Relaxed structures: Ti2NbN3

The Ti and Nb atoms of Ti2NbN3 were arranged in different patterns on the sites that they share. All patterns used one cell of 12 atoms with 6 of these sites, and the atoms and the lattice relaxed.

Ti2NbN3 (C2/m), C2/m order with 50% unlike pairs, relaxed in LDA (VASP):
{"group": "C2/m", "cell": {"a": 15.584, "b": 2.999, "c": 5.197, "beta": 109.36}, "sites": [["N", "2a", 0, 0, 0], ["N", "2d", 0, 0.5, 0.5], ["N", "4i", 0.1676, 0.5, 0.9944], ["N", "4i", 0.1708, 0, 0.5115], ["Nb", "4i", 0.0851, 0.5, 0.2548], ["Ti", "4i", 0.0839, 0, 0.748], ["Ti", "4i", 0.2498, 0, 0.2468]]}

Ti2NbN3 (C2/m), C2/m order with 44% unlike pairs, relaxed in LDA (VASP):
{"group": "C2/m", "cell": {"a": 15.552, "b": 2.993, "c": 5.21, "beta": 109.36}, "sites": [["N", "4i", 0.0804, 0, 0.742], ["N", "4i", 0.0815, 0.5, 0.2516], ["N", "4i", 0.2478, 0.5, 0.7314], ["Nb", "4i", 0.1675, 0.5, 0.0005], ["Ti", "2a", 0, 0, 0], ["Ti", "2d", 0, 0.5, 0.5], ["Ti", "4i", 0.1648, 0, 0.4966]]}

Ti2NbN3 (C2/m), relaxed in LDA (VASP):
{"group": "C2/m", "cell": {"a": 5.173, "b": 2.99, "c": 7.391, "beta": 90.01}, "sites": [["N", "2a", 0, 0, 0], ["N", "4i", 0.1666, 0.5, 0.6788], ["Nb", "2c", 0, 0, 0.5], ["Ti", "4i", 0.1668, 0.5, 0.1627]]}
